MnCo2Zn (P4mm)

MnCo2Zn was built from MnCo2Ag (Pmm2; itself made from NiFe by substitution) by replacing Ag by Zn.

Structure relaxed by PBE in the program VASP. Relaxed separately: the machine-learned potential MACE-MPA-0.

Computing times, on virtual CPUs of a shared server
Method | k-points | One run
PBE (VASP) | 13×13×5 | 2.3 min on 1 CPU
MACE-MPA-0 | n/a | under 1 s on 1 CPU
One run is the wall time to compute the 4-atom cell from scratch, at fixed geometry with those k-points, plus any analysis of its bands, orbitals and charges, which differs between methods.

The density of states is a broadened average over interpolated bands, and can be 20% or more from the value at the Fermi level itself. The formation energy's elemental references include antiferromagnetic fcc Mn. The Fermi velocity is from interpolated bands, which at times puts it 10 to 20% too low. Bulk MnCo2Zn was computed with parallel spins. At its relaxed geometry under PBE, the lower of two antiparallel starts ends about 20 meV per magnetic atom higher, and no other order was tried.

The crystal is tetragonal (P4mm). Its primitive cell in POSCAR format:
MnCo2Zn
1.0
2.7191 0 0
0 2.7191 0
0 0 6.6748
Mn Co Zn
1 2 1
Direct
0 0 0.9825
0 0 0.5184
0.5 0.5 0.7346
0.5 0.5 0.2645

Property | Method and value
Formation energy (eV/atom) | PBE gives 0.036, MACE-MPA-0 gives 0.009
Spin moment per atom (μB) | PBE gives 1.62
Volume per atom (Å³) | PBE gives 12.34, MACE-MPA-0 gives 12.31
Bulk modulus (GPa) | MACE-MPA-0 gives 121
Density of states at E_F (states/eV per atom) | PBE gives 0.81
Mean Fermi velocity (10⁵ m/s) | PBE gives 2.7

It has no band gap in PBE, and the states at the Fermi level are mainly Co d and Mn d.

At 0 K, MACE-MPA-0 finds no imaginary vibration in a supercell of 64 atoms. In PBE it is unstable against its elements.